Relaxed structures: ScZrTiAl

One point defect at a time was put into ScZrTiAl: Zr-on-Al antisite; Zr-on-Ti antisite; Zr vacancy. The perfect cell has 32 atoms. Its lattice was held, and the atoms relaxed.

ScZrTiAl (P4/nmm), relaxed in PBEsol:
{"group": "P4/nmm", "origin": 2, "cell": {"a": 4.159, "c": 8.788}, "sites": [["Al", "2c", 0.25, 0.25, 0.7316], ["Sc", "2a", 0.25, 0.75, 0], ["Ti", "2b", 0.25, 0.75, 0.5], ["Zr", "2c", 0.25, 0.25, 0.2642]]}

ScZrTiAl (P4/nmm), relaxed in r2SCAN+SOC:
{"group": "P4/nmm", "origin": 2, "cell": {"a": 4.195, "c": 8.936}, "sites": [["Al", "2c", 0.25, 0.25, 0.7298], ["Sc", "2a", 0.25, 0.75, 0], ["Ti", "2b", 0.25, 0.75, 0.5], ["Zr", "2c", 0.25, 0.25, 0.2653]]}

A neutral Zr-on-Al antisite in ScZrTiAl (P4/nmm), 32-atom cell, relaxed in r2SCAN:
{"group": "I4mm", "cell": {"a": 8.392, "c": 17.871}, "sites": [["Al", "2a", 0, 0, 0.8662], ["Al", "4b", 0, 0.5, 0.3648], ["Al", "8c", 0.25, 0.25, 0.1345], ["Sc", "8d", 0, 0.2449, 0.0033], ["Sc", "8d", 0, 0.2571, 0.5004], ["Ti", "8d", 0, 0.2451, 0.7484], ["Ti", "8d", 0, 0.2616, 0.249], ["Zr", "2a", 0, 0, 0.1378], ["Zr", "2a", 0, 0, 0.3611], ["Zr", "2a", 0, 0, 0.6294], ["Zr", "4b", 0, 0.5, 0.1322], ["Zr", "8c", 0.2471, 0.2471, 0.8674]]}

A neutral Zr-on-Al antisite in ScZrTiAl (P4/nmm), 32-atom cell, relaxed in PBEsol:
{"group": "I4mm", "cell": {"a": 8.319, "c": 17.576}, "sites": [["Al", "2a", 0, 0, 0.8671], ["Al", "4b", 0, 0.5, 0.3658], ["Al", "8c", 0.2499, 0.2499, 0.6338], ["Sc", "8d", 0, 0.2458, 0.0028], ["Sc", "8d", 0, 0.2562, 0.5], ["Ti", "8d", 0, 0.2454, 0.7487], ["Ti", "8d", 0, 0.2617, 0.249], ["Zr", "2a", 0, 0, 0.1372], ["Zr", "2a", 0, 0, 0.3634], ["Zr", "2a", 0, 0, 0.6289], ["Zr", "4b", 0, 0.5, 0.1317], ["Zr", "8c", 0.2474, 0.2474, 0.8677]]}

A neutral Zr-on-Al antisite in ScZrTiAl (P4/nmm), 32-atom cell, relaxed in r2SCAN+SOC:
{"group": "I4mm", "cell": {"a": 8.39, "c": 17.873}, "sites": [["Al", "2a", 0, 0, 0.8662], ["Al", "4b", 0, 0.5, 0.3648], ["Al", "8c", 0.25, 0.25, 0.1345], ["Sc", "8d", 0, 0.245, 0.0032], ["Sc", "8d", 0, 0.2571, 0.5004], ["Ti", "8d", 0, 0.2451, 0.7484], ["Ti", "8d", 0, 0.2615, 0.249], ["Zr", "2a", 0, 0, 0.1377], ["Zr", "2a", 0, 0, 0.3612], ["Zr", "2a", 0, 0, 0.6294], ["Zr", "4b", 0, 0.5, 0.1322], ["Zr", "8c", 0.2471, 0.2471, 0.8674]]}

A neutral Zr-on-Ti antisite in ScZrTiAl (P4/nmm), 32-atom cell, relaxed in r2SCAN:
{"group": "I-4m2", "cell": {"a": 8.392, "c": 17.871}, "sites": [["Al", "8i", 0, 0.2499, 0.3841], ["Al", "8i", 0, 0.2528, 0.8826], ["Sc", "2c", 0, 0.5, 0.25], ["Sc", "2d", 0, 0.5, 0.75], ["Sc", "4e", 0, 0, 0.2491], ["Sc", "8h", 0.2489, 0.2511, 0.25], ["Ti", "2b", 0, 0, 0.5], ["Ti", "4f", 0, 0.5, 0.5006], ["Ti", "8g", 0.2449, 0.2449, 0.5], ["Zr", "2a", 0, 0, 0], ["Zr", "8i", 0, 0.2494, 0.6181], ["Zr", "8i", 0, 0.2522, 0.1183]]}

A neutral Zr-on-Ti antisite in ScZrTiAl (P4/nmm), 32-atom cell, relaxed in PBEsol:
{"group": "I-4m2", "cell": {"a": 8.319, "c": 17.576}, "sites": [["Al", "8i", 0, 0.2497, 0.3834], ["Al", "8i", 0, 0.2527, 0.8819], ["Sc", "2c", 0, 0.5, 0.25], ["Sc", "2d", 0, 0.5, 0.75], ["Sc", "4e", 0, 0, 0.2494], ["Sc", "8h", 0.2493, 0.2507, 0.25], ["Ti", "2b", 0, 0, 0.5], ["Ti", "4f", 0, 0.5, 0.5004], ["Ti", "8g", 0.2454, 0.2454, 0.5], ["Zr", "2a", 0, 0, 0], ["Zr", "8i", 0, 0.2493, 0.6186], ["Zr", "8i", 0, 0.2526, 0.119]]}

A neutral Zr-on-Ti antisite in ScZrTiAl (P4/nmm), 32-atom cell, relaxed in r2SCAN+SOC:
{"group": "I-4m2", "cell": {"a": 8.39, "c": 17.873}, "sites": [["Al", "8i", 0, 0.2499, 0.3841], ["Al", "8i", 0, 0.2528, 0.8826], ["Sc", "2c", 0, 0.5, 0.25], ["Sc", "2d", 0, 0.5, 0.75], ["Sc", "4e", 0, 0, 0.2491], ["Sc", "8h", 0.249, 0.251, 0.25], ["Ti", "2b", 0, 0, 0.5], ["Ti", "4f", 0, 0.5, 0.5006], ["Ti", "8g", 0.2449, 0.2449, 0.5], ["Zr", "2a", 0, 0, 0], ["Zr", "8i", 0, 0.2495, 0.6181], ["Zr", "8i", 0, 0.2522, 0.1183]]}

A neutral Zr vacancy in ScZrTiAl (P4/nmm), 32-atom cell, relaxed in r2SCAN:
{"group": "I4mm", "cell": {"a": 8.392, "c": 17.871}, "sites": [["Al", "2a", 0, 0, 0.3629], ["Al", "2a", 0, 0, 0.8666], ["Al", "4b", 0, 0.5, 0.3653], ["Al", "8c", 0.2495, 0.2495, 0.6347], ["Sc", "8d", 0, 0.2508, 0.5019], ["Sc", "8d", 0, 0.2525, 0.0009], ["Ti", "8d", 0, 0.2507, 0.2487], ["Ti", "8d", 0, 0.2527, 0.7493], ["Zr", "2a", 0, 0, 0.6326], ["Zr", "4b", 0, 0.5, 0.1324], ["Zr", "8c", 0.2492, 0.2492, 0.367]]}

A neutral Zr vacancy in ScZrTiAl (P4/nmm), 32-atom cell, relaxed in PBEsol:
{"group": "I4mm", "cell": {"a": 8.319, "c": 17.576}, "sites": [["Al", "2a", 0, 0, 0.3645], ["Al", "2a", 0, 0, 0.8666], ["Al", "4b", 0, 0.5, 0.3662], ["Al", "8c", 0.2494, 0.2494, 0.1339], ["Sc", "8d", 0, 0.2513, 0.5018], ["Sc", "8d", 0, 0.2515, 0.0007], ["Ti", "8d", 0, 0.2492, 0.2488], ["Ti", "8d", 0, 0.2534, 0.7491], ["Zr", "2a", 0, 0, 0.6324], ["Zr", "4b", 0, 0.5, 0.1321], ["Zr", "8c", 0.2494, 0.2494, 0.3676]]}

A neutral Zr vacancy in ScZrTiAl (P4/nmm), 32-atom cell, relaxed in r2SCAN+SOC:
{"group": "I4mm", "cell": {"a": 8.39, "c": 17.873}, "sites": [["Al", "2a", 0, 0, 0.3629], ["Al", "2a", 0, 0, 0.8666], ["Al", "4b", 0, 0.5, 0.3653], ["Al", "8c", 0.2495, 0.2495, 0.6347], ["Sc", "8d", 0, 0.2508, 0.502], ["Sc", "8d", 0, 0.2526, 0.0008], ["Ti", "8d", 0, 0.2507, 0.2487], ["Ti", "8d", 0, 0.2527, 0.7493], ["Zr", "2a", 0, 0, 0.6326], ["Zr", "4b", 0, 0.5, 0.1324], ["Zr", "8c", 0.2492, 0.2492, 0.367]]}
